Relaxed structures: Se

Hydrostatic pressure was applied to Se. The atoms and the lattice relaxed at each pressure.

Se (R-3), relaxed in HSE06+D3 (VASP):
{"group": "R-3", "cell": {"a": 11.29, "c": 4.833}, "sites": [["Se", "18f", 0.0426, 0.8398, 0.1097]]}

Se (R-3), at 2 GPa, relaxed in HSE06+D3 (VASP):
{"group": "R-3", "cell": {"a": 11.019, "c": 4.313}, "sites": [["Se", "18f", 0.0422, 0.8356, 0.1253]]}

Se (R-3), at 2 GPa, relaxed in rVV10 (our DFT code):
{"group": "R-3", "cell": {"a": 11.016, "c": 4.334}, "sites": [["Se", "18f", 0.0385, 0.826, 0.1354]]}

Se (R-3), at 2 GPa, relaxed in r2SCAN+D3(BJ) (our DFT code):
{"group": "R-3", "cell": {"a": 11.033, "c": 4.215}, "sites": [["Se", "18f", 0.0398, 0.8324, 0.1301]]}

Se (R-3), at 2 GPa, relaxed in vdW-DF3-opt2 (Quantum ESPRESSO):
{"group": "R-3", "cell": {"a": 10.8, "c": 4.237}, "sites": [["Se", "18f", 0.0384, 0.8237, 0.1407]]}

Se (R-3), at 2 GPa, relaxed in LDA (CP2K):
{"group": "R-3", "cell": {"a": 10.464, "c": 4.264}, "sites": [["Se", "18f", 0.0387, 0.817, 0.1471]]}

Se (R-3), at 4 GPa, relaxed in HSE06+D3 (VASP):
{"group": "R-3", "cell": {"a": 10.867, "c": 4.101}, "sites": [["Se", "18f", 0.0416, 0.8331, 0.1337]]}

Se (R-3), at 4 GPa, relaxed in rVV10 (our DFT code):
{"group": "R-3", "cell": {"a": 10.904, "c": 4.187}, "sites": [["Se", "18f", 0.0379, 0.8245, 0.1433]]}

Se (R-3), at 4 GPa, relaxed in r2SCAN+D3(BJ) (our DFT code):
{"group": "R-3", "cell": {"a": 10.867, "c": 4.079}, "sites": [["Se", "18f", 0.0393, 0.8298, 0.1372]]}

Se (R-3), at 4 GPa, relaxed in vdW-DF3-opt2 (Quantum ESPRESSO):
{"group": "R-3", "cell": {"a": 10.702, "c": 4.094}, "sites": [["Se", "18f", 0.0377, 0.8221, 0.149]]}

Se (R-3), at 4 GPa, relaxed in LDA (CP2K):
{"group": "R-3", "cell": {"a": 10.428, "c": 4.113}, "sites": [["Se", "18f", 0.0377, 0.8168, 0.1543]]}

Se (R-3), at 6 GPa, relaxed in HSE06+D3 (VASP):
{"group": "R-3", "cell": {"a": 10.75, "c": 3.973}, "sites": [["Se", "18f", 0.041, 0.8312, 0.1398]]}

Se (R-3), at 6 GPa, relaxed in rVV10 (our DFT code):
{"group": "R-3", "cell": {"a": 10.815, "c": 4.082}, "sites": [["Se", "18f", 0.0374, 0.8235, 0.1494]]}

Se (R-3), at 6 GPa, relaxed in r2SCAN+D3(BJ) (our DFT code):
{"group": "R-3", "cell": {"a": 10.734, "c": 3.988}, "sites": [["Se", "18f", 0.0387, 0.8276, 0.1432]]}

Se (R-3), at 6 GPa, relaxed in vdW-DF3-opt2 (Quantum ESPRESSO):
{"group": "R-3", "cell": {"a": 10.628, "c": 3.994}, "sites": [["Se", "18f", 0.0371, 0.8211, 0.155]]}

Se (R-3), at 6 GPa, relaxed in LDA (CP2K):
{"group": "R-3", "cell": {"a": 10.393, "c": 4.005}, "sites": [["Se", "18f", 0.0369, 0.8166, 0.1596]]}

Se (R-3), at 8 GPa, relaxed in HSE06+D3 (VASP):
{"group": "R-3", "cell": {"a": 10.655, "c": 3.883}, "sites": [["Se", "18f", 0.0405, 0.8297, 0.1447]]}

Se (R-3), at 8 GPa, relaxed in rVV10 (our DFT code):
{"group": "R-3", "cell": {"a": 10.739, "c": 4.002}, "sites": [["Se", "18f", 0.0369, 0.8227, 0.1544]]}

Se (R-3), at 8 GPa, relaxed in r2SCAN+D3(BJ) (our DFT code):
{"group": "R-3", "cell": {"a": 10.631, "c": 3.919}, "sites": [["Se", "18f", 0.0383, 0.826, 0.1482]]}

Se (R-3), at 8 GPa, relaxed in LDA (GPAW):
{"group": "R-3", "cell": {"a": 10.391, "c": 3.836}, "sites": [["Se", "18f", 0.0365, 0.8183, 0.1633]]}

Se (R-3), at 8 GPa, relaxed in vdW-DF3-opt2 (Quantum ESPRESSO):
{"group": "R-3", "cell": {"a": 10.565, "c": 3.917}, "sites": [["Se", "18f", 0.0366, 0.8206, 0.1598]]}
